Relaxed structures: Pd2AuIn

One point defect at a time was put into Pd2AuIn: Au vacancy; C interstitial; H interstitial. The perfect cell has 32 atoms. Its lattice was held, and the atoms relaxed.

A neutral Au vacancy in Pd2AuIn (P4/mmm), 32-atom cell, relaxed in r2SCAN:
{"group": "I4/mmm", "cell": {"a": 8.282, "c": 15.511}, "sites": [["Au", "2b", 0, 0, 0.5], ["Au", "4c", 0, 0.5, 0], ["Au", "4d", 0, 0.5, 0.25], ["Au", "4e", 0, 0, 0.249], ["In", "8f", 0.25, 0.25, 0.25], ["In", "8h", 0.2416, 0.2416, 0], ["Pd", "16n", 0, 0.2482, 0.1239], ["Pd", "16n", 0, 0.2494, 0.376]]}

A neutral Au vacancy in Pd2AuIn (P4/mmm), 32-atom cell, relaxed in PBEsol:
{"group": "I4/mmm", "cell": {"a": 8.217, "c": 15.394}, "sites": [["Au", "2b", 0, 0, 0.5], ["Au", "4c", 0, 0.5, 0], ["Au", "4d", 0, 0.5, 0.25], ["Au", "4e", 0, 0, 0.2494], ["In", "8f", 0.25, 0.25, 0.25], ["In", "8h", 0.2416, 0.2416, 0], ["Pd", "16n", 0, 0.2483, 0.1243], ["Pd", "16n", 0, 0.2495, 0.3762]]}

A neutral C interstitial in Pd2AuIn (P4/mmm), 32-atom cell, relaxed in r2SCAN:
{"group": "I4/mmm", "cell": {"a": 8.282, "c": 15.511}, "sites": [["Au", "4e", 0, 0, 0.136], ["Au", "4e", 0, 0, 0.3757], ["Au", "8g", 0, 0.5, 0.1242], ["C", "2a", 0, 0, 0], ["In", "16m", 0.2456, 0.2456, 0.373], ["Pd", "8i", 0, 0.2476, 0], ["Pd", "8j", 0, 0.2516, 0.5], ["Pd", "16n", 0, 0.2528, 0.2508]]}

A neutral C interstitial in Pd2AuIn (P4/mmm), 32-atom cell, relaxed in PBEsol:
{"group": "I4/mmm", "cell": {"a": 8.217, "c": 15.394}, "sites": [["Au", "4e", 0, 0, 0.1355], ["Au", "4e", 0, 0, 0.3756], ["Au", "8g", 0, 0.5, 0.1243], ["C", "2a", 0, 0, 0], ["In", "16m", 0.2459, 0.2459, 0.3732], ["Pd", "8i", 0, 0.248, 0], ["Pd", "8j", 0, 0.2513, 0.5], ["Pd", "16n", 0, 0.2527, 0.2508]]}

A neutral H interstitial in Pd2AuIn (P4/mmm), 32-atom cell, relaxed in r2SCAN:
{"group": "Fmm2", "cell": {"a": 11.712, "b": 15.511, "c": 11.712}, "sites": [["Au", "8c", 0, 0.1249, 0.8753], ["Au", "8c", 0, 0.1297, 0.3766], ["Au", "16e", 0.2498, 0.1249, 0.1257], ["H", "4a", 0, 0, 0.3543], ["In", "8c", 0, 0.1252, 0.6268], ["In", "8c", 0, 0.1259, 0.1238], ["In", "16e", 0.2486, 0.1256, 0.8758], ["Pd", "8d", 0.1247, 0, 0.2509], ["Pd", "8d", 0.1249, 0, 0.0006], ["Pd", "8d", 0.1254, 0, 0.7504], ["Pd", "8d", 0.1255, 0, 0.501], ["Pd", "16e", 0.1255, 0.2499, 0.7501], ["Pd", "16e", 0.1255, 0.25, 0.501]]}

A neutral H interstitial in Pd2AuIn (P4/mmm), 32-atom cell, relaxed in PBEsol:
{"group": "Fmm2", "cell": {"a": 11.62, "b": 15.394, "c": 11.62}, "sites": [["Au", "8c", 0, 0.125, 0.8749], ["Au", "8c", 0, 0.1297, 0.3744], ["Au", "16e", 0.2499, 0.1248, 0.6248], ["H", "4a", 0, 0, 0.3826], ["In", "8c", 0, 0.1253, 0.1236], ["In", "8c", 0, 0.1256, 0.6262], ["In", "16e", 0.2487, 0.1255, 0.8747], ["Pd", "8d", 0.1249, 0, 0.4997], ["Pd", "8d", 0.125, 0, 0.7498], ["Pd", "8d", 0.1251, 0, 0.2497], ["Pd", "8d", 0.1251, 0, 0.9999], ["Pd", "16e", 0.1255, 0.2499, 0.0003], ["Pd", "16e", 0.1255, 0.2499, 0.7493]]}
